Relaxed structures: Re

One point defect at a time was put into pure Re: Re vacancy; Re interstitial; O interstitial. The perfect cell has 36 atoms. Its lattice was held, and the atoms relaxed.

A neutral Re vacancy in Re (P63/mmc), 36-atom cell, relaxed in PBEsol (VASP):
{"group": "P-6m2", "cell": {"a": 8.252, "c": 8.884}, "sites": [["Re", "1b", 0, 0, 0.5], ["Re", "1c", "1/3", "2/3", 0], ["Re", "1d", "1/3", "2/3", 0.5], ["Re", "1e", "2/3", "1/3", 0], ["Re", "1f", "2/3", "1/3", 0.5], ["Re", "6l", 0.0039, 0.3341, 0], ["Re", "6m", 0.0009, 0.3319, 0.5], ["Re", "6n", 0.1096, 0.2192, 0.2466], ["Re", "6n", 0.1106, 0.5553, 0.2513], ["Re", "6n", 0.445, 0.2225, 0.249]]}

A neutral Re interstitial in Re (P63/mmc), 36-atom cell, relaxed in PBEsol (VASP) (doubtful: the cell's symmetry or starting geometry may have kept it from a lower structure):
{"group": "P-3m1", "cell": {"a": 8.252, "c": 8.884}, "sites": [["Re", "1b", 0, 0, 0.5], ["Re", "6i", 0.1089, 0.5544, 0.1354], ["Re", "6i", 0.1095, 0.5547, 0.6184], ["Re", "6i", 0.1122, 0.2244, 0.12], ["Re", "6i", 0.1311, 0.2621, 0.6643], ["Re", "6i", 0.22, 0.4399, 0.3751], ["Re", "6i", 0.227, 0.4539, 0.8909]]}
